Computed properties of Hf2AlN (P63/mmc)

This crystal was derived from Ti2AlN (P63/mmc) by replacing Ti by Hf.

Method
Structure relaxed by r2SCAN in our DFT code. Relaxed separately: PBEsol (our DFT code) and the machine-learned potential PET-OMat-S.

Computing times, on virtual CPUs of a shared AMD EPYC server
Method | k-points | One run
r2SCAN (our DFT code) | 13×13×3 | 37 s on 1 CPU
PBEsol (our DFT code) | 13×13×3 | 32 s on 1 CPU
r2SCAN+rVV10 (VASP) | 13×13×3 | not given
r2SCAN-L (VASP) | 13×13×3 | not given
HSE06 (our DFT code) | 11×11×3 | 48 s on 8 CPUs
PET-OMat-S | n/a | under 1 s on 1 CPU
One run is the wall time to compute the 8-atom cell from scratch, at fixed geometry with those k-points, plus any analysis of its bands, orbitals and charges, which differs between methods.

The resistivity is only the part that phonons cause in a perfect, ordered crystal, by the Boltzmann equation with harmonic phonons and no thermal expansion. In tests, half of 74 compounds measured 1.1 to 2 times r2SCAN's value, or 1.2 to 2.1 times PBEsol's, in part from their defects. A quarter measured more, carbides often several times as much, and a few about a third less than was computed. Spin-orbit coupling is left out, and can matter with Hf: in tests with Ta, W, Re, Ir and Pt, leaving it out put the resistivity 4 to 36% low. The mean over directions is the inverse of the mean conductivity, and is near a polycrystal's value.

Structure
The crystal is hexagonal (P63/mmc). Its primitive cell in extended XYZ format, in Å:
8
Lattice="3.1801 0 0 -1.59 2.754 0 0 0 14.2776" pbc="T T T"
N 0 0 0
N 0 0 7.139
Al 0 1.836 3.569
Al 1.59 0.918 10.708
Hf 0 1.836 8.418
Hf 1.59 0.918 5.86
Hf 1.59 0.918 1.279
Hf 0 1.836 12.998

Properties
Formation energy (eV/atom): r2SCAN gives −1.171, PBEsol gives −1.166, PET-OMat-S gives −1.109
Volume per atom (Å³): r2SCAN gives 15.63, PBEsol gives 15.42, PET-OMat-S gives 15.84
Resistivity from phonons at 300 K (mean over directions), in μΩ cm: r2SCAN gives 18.6, PBEsol gives 18.0
Bulk modulus (GPa): PBEsol gives 164, PET-OMat-S gives 151

It has no band gap in r2SCAN, and the states at the Fermi level are mainly Hf d. It has none in HSE06 either.

Stability
At 0 K, r2SCAN finds no imaginary vibration in a supercell of 400 atoms.